Computed properties of AgZnInSe3 (Cm)

The starting structure is a calculated one, made by putting other elements into a structure from the Materials Project or the Crystallography Open Database and relaxing it with the learned potential PET-OMat.

The geometry is from HSE06 (our DFT code, 420 eV cutoff) under symmetry constraints. Single-point runs followed with r2SCAN+D3(BJ)-ATM (our DFT code). Values from r2SCAN (our DFT code) and the machine-learned potential SevenNet-0 follow a separate relaxation.

Computing times, on virtual CPUs of a shared AMD EPYC server
Method | k-points | One run
HSE06 (our DFT code) | 6×5×6 | 94 s on 4 CPUs
r2SCAN (our DFT code) | 6×5×6 | 94 s on 1 CPU
r2SCAN+D3(BJ)-ATM (our DFT code) | 6×5×6 | 2.5 min on 1 CPU
sX-LDA (VASP) | 4×3×4 | not given
SevenNet-0 | n/a | under 1 s on 1 CPU
One run is the wall time to compute the 6-atom cell from scratch, at fixed geometry with those k-points, plus any analysis of its bands, orbitals and charges, which differs between methods.

Band gap (eV): HSE06 gives 0.92, r2SCAN gives 0.38, r2SCAN+D3(BJ)-ATM gives 0.38
Formation energy (eV/atom): HSE06 gives −0.640, r2SCAN gives −0.621, SevenNet-0 gives −0.508
Volume per atom (Å³): HSE06 gives 26.47, r2SCAN gives 26.18, SevenNet-0 gives 27.23
Bulk modulus (GPa): SevenNet-0 gives 45
Harmonic-mean electron mass (m_e): r2SCAN gives 0.078
Shear modulus (GPa): SevenNet-0 gives 12

Local-orbital optB88-vdW in the program CP2K disagrees on the band gap, giving 0.00 eV. PBEsol in our DFT code disagrees on the band gap, giving 0.00 eV.

At 0 K, PBEsol in our DFT code finds no imaginary vibration at the zone centre.

The crystal is monoclinic (Cm). Its primitive cell in extended XYZ format, in Å:
6
Lattice="0 4.1756 0 -2.5867 0 5.4516 6.9879 -2.0878 -0.0236" pbc="T T T"
Zn 0.516 2.088 3.583
Se 4.298 2.088 0.35
Se -1.875 2.088 4.009
Se 1.178 0 2.391
Ag 6.967 2.088 -0.012
In 3.719 0 1.848

Zn has 4 Se at 2.43 to 2.52 Å; In has 4 Se at 2.55 to 2.63 Å; Ag has 4 Se at 2.65 to 2.69 Å.